Relaxed structures: Nb3MoS7Se

Biaxial strain was applied to Nb3MoS7Se in the (0001) plane. Positive strain is tensile. The atoms and the rest of the lattice relaxed, so that the only stress is the imposed one.

Nb3MoS7Se (P3m1), relaxed in PBE+D3(BJ) (VASP):
{"group": "P3m1", "cell": {"a": 3.281, "c": 23.975}, "sites": [["Mo", "1c", "2/3", "1/3", 0.37], ["Nb", "1a", 0, 0, 0.1241], ["Nb", "1a", 0, 0, 0.6272], ["Nb", "1c", "2/3", "1/3", 0.8758], ["S", "1a", 0, 0, 0.3078], ["S", "1a", 0, 0, 0.8104], ["S", "1a", 0, 0, 0.9414], ["S", "1c", "2/3", "1/3", 0.0588], ["S", "1c", "2/3", "1/3", 0.1898], ["S", "1c", "2/3", "1/3", 0.5615], ["S", "1c", "2/3", "1/3", 0.6925], ["Se", "1a", 0, 0, 0.4407]]}

Nb3MoS7Se (P3m1), relaxed in LDA (SIESTA):
{"group": "P3m1", "cell": {"a": 3.265, "c": 23.855}, "sites": [["Mo", "1c", "2/3", "1/3", 0.3687], ["Nb", "1a", 0, 0, 0.1238], ["Nb", "1a", 0, 0, 0.6281], ["Nb", "1c", "2/3", "1/3", 0.8762], ["S", "1a", 0, 0, 0.3064], ["S", "1a", 0, 0, 0.8107], ["S", "1a", 0, 0, 0.9419], ["S", "1c", "2/3", "1/3", 0.0584], ["S", "1c", "2/3", "1/3", 0.1897], ["S", "1c", "2/3", "1/3", 0.5623], ["S", "1c", "2/3", "1/3", 0.6936], ["Se", "1a", 0, 0, 0.4402]]}

Nb3MoS7Se (P3m1), +0.5% biaxial strain in the (0001) plane, relaxed in PBE+D3(BJ) (VASP):
{"group": "P3m1", "cell": {"a": 3.297, "c": 23.934}, "sites": [["Mo", "1c", "2/3", "1/3", 0.37], ["Nb", "1a", 0, 0, 0.124], ["Nb", "1a", 0, 0, 0.6272], ["Nb", "1c", "2/3", "1/3", 0.8758], ["S", "1a", 0, 0, 0.3079], ["S", "1a", 0, 0, 0.8106], ["S", "1a", 0, 0, 0.9413], ["S", "1c", "2/3", "1/3", 0.0589], ["S", "1c", "2/3", "1/3", 0.1896], ["S", "1c", "2/3", "1/3", 0.5616], ["S", "1c", "2/3", "1/3", 0.6924], ["Se", "1a", 0, 0, 0.4406]]}

Nb3MoS7Se (P3m1), +0.5% biaxial strain in the (0001) plane, relaxed in LDA (SIESTA):
{"group": "P3m1", "cell": {"a": 3.281, "c": 23.806}, "sites": [["Mo", "1c", "2/3", "1/3", 0.3687], ["Nb", "1a", 0, 0, 0.1235], ["Nb", "1a", 0, 0, 0.6283], ["Nb", "1c", "2/3", "1/3", 0.8763], ["S", "1a", 0, 0, 0.3064], ["S", "1a", 0, 0, 0.8108], ["S", "1a", 0, 0, 0.9419], ["S", "1c", "2/3", "1/3", 0.0583], ["S", "1c", "2/3", "1/3", 0.1893], ["S", "1c", "2/3", "1/3", 0.5626], ["S", "1c", "2/3", "1/3", 0.6937], ["Se", "1a", 0, 0, 0.4401]]}

Nb3MoS7Se (P3m1), +1% biaxial strain in the (0001) plane, relaxed in PBE+D3(BJ) (VASP):
{"group": "P3m1", "cell": {"a": 3.314, "c": 23.89}, "sites": [["Mo", "1c", "2/3", "1/3", 0.3701], ["Nb", "1a", 0, 0, 0.1239], ["Nb", "1a", 0, 0, 0.6273], ["Nb", "1c", "2/3", "1/3", 0.8758], ["S", "1a", 0, 0, 0.308], ["S", "1a", 0, 0, 0.8107], ["S", "1a", 0, 0, 0.9412], ["S", "1c", "2/3", "1/3", 0.059], ["S", "1c", "2/3", "1/3", 0.1895], ["S", "1c", "2/3", "1/3", 0.5618], ["S", "1c", "2/3", "1/3", 0.6923], ["Se", "1a", 0, 0, 0.4405]]}

Nb3MoS7Se (P3m1), +1% biaxial strain in the (0001) plane, relaxed in LDA (SIESTA):
{"group": "P3m1", "cell": {"a": 3.298, "c": 23.751}, "sites": [["Mo", "1c", "2/3", "1/3", 0.3687], ["Nb", "1a", 0, 0, 0.1236], ["Nb", "1a", 0, 0, 0.6283], ["Nb", "1c", "2/3", "1/3", 0.8762], ["S", "1a", 0, 0, 0.3066], ["S", "1a", 0, 0, 0.8109], ["S", "1a", 0, 0, 0.9417], ["S", "1c", "2/3", "1/3", 0.0585], ["S", "1c", "2/3", "1/3", 0.1893], ["S", "1c", "2/3", "1/3", 0.5626], ["S", "1c", "2/3", "1/3", 0.6935], ["Se", "1a", 0, 0, 0.44]]}

Nb3MoS7Se (P3m1), +1.5% biaxial strain in the (0001) plane, relaxed in PBE+D3(BJ) (VASP):
{"group": "P3m1", "cell": {"a": 3.33, "c": 23.842}, "sites": [["Mo", "1c", "2/3", "1/3", 0.3701], ["Nb", "1a", 0, 0, 0.1239], ["Nb", "1a", 0, 0, 0.6273], ["Nb", "1c", "2/3", "1/3", 0.8758], ["S", "1a", 0, 0, 0.3082], ["S", "1a", 0, 0, 0.8107], ["S", "1a", 0, 0, 0.941], ["S", "1c", "2/3", "1/3", 0.059], ["S", "1c", "2/3", "1/3", 0.1893], ["S", "1c", "2/3", "1/3", 0.5619], ["S", "1c", "2/3", "1/3", 0.6922], ["Se", "1a", 0, 0, 0.4405]]}

Nb3MoS7Se (P3m1), +1.5% biaxial strain in the (0001) plane, relaxed in LDA (SIESTA):
{"group": "P3m1", "cell": {"a": 3.314, "c": 23.69}, "sites": [["Mo", "1c", "2/3", "1/3", 0.3689], ["Nb", "1a", 0, 0, 0.1235], ["Nb", "1a", 0, 0, 0.6284], ["Nb", "1c", "2/3", "1/3", 0.8761], ["S", "1a", 0, 0, 0.3068], ["S", "1a", 0, 0, 0.8108], ["S", "1a", 0, 0, 0.9415], ["S", "1c", "2/3", "1/3", 0.0585], ["S", "1c", "2/3", "1/3", 0.1891], ["S", "1c", "2/3", "1/3", 0.5628], ["S", "1c", "2/3", "1/3", 0.6935], ["Se", "1a", 0, 0, 0.4401]]}

Nb3MoS7Se (P3m1), +1.5% biaxial strain in the (0001) plane, other dimensions held, relaxed in PBE+D3(BJ) (VASP):
{"group": "P3m1", "cell": {"a": 3.33, "c": 23.974}, "sites": [["Mo", "1c", "2/3", "1/3", 0.37], ["Nb", "1a", 0, 0, 0.124], ["Nb", "1a", 0, 0, 0.6272], ["Nb", "1c", "2/3", "1/3", 0.8759], ["S", "1a", 0, 0, 0.3084], ["S", "1a", 0, 0, 0.8111], ["S", "1a", 0, 0, 0.9408], ["S", "1c", "2/3", "1/3", 0.0594], ["S", "1c", "2/3", "1/3", 0.1891], ["S", "1c", "2/3", "1/3", 0.5621], ["S", "1c", "2/3", "1/3", 0.6918], ["Se", "1a", 0, 0, 0.4401]]}

Nb3MoS7Se (P3m1), +1.5% biaxial strain in the (0001) plane, other dimensions held, relaxed in LDA (SIESTA):
{"group": "P3m1", "cell": {"a": 3.314, "c": 23.857}, "sites": [["Mo", "1c", "2/3", "1/3", 0.3686], ["Nb", "1a", 0, 0, 0.1236], ["Nb", "1a", 0, 0, 0.6283], ["Nb", "1c", "2/3", "1/3", 0.8762], ["S", "1a", 0, 0, 0.307], ["S", "1a", 0, 0, 0.8114], ["S", "1a", 0, 0, 0.9412], ["S", "1c", "2/3", "1/3", 0.059], ["S", "1c", "2/3", "1/3", 0.1889], ["S", "1c", "2/3", "1/3", 0.5632], ["S", "1c", "2/3", "1/3", 0.6931], ["Se", "1a", 0, 0, 0.4395]]}
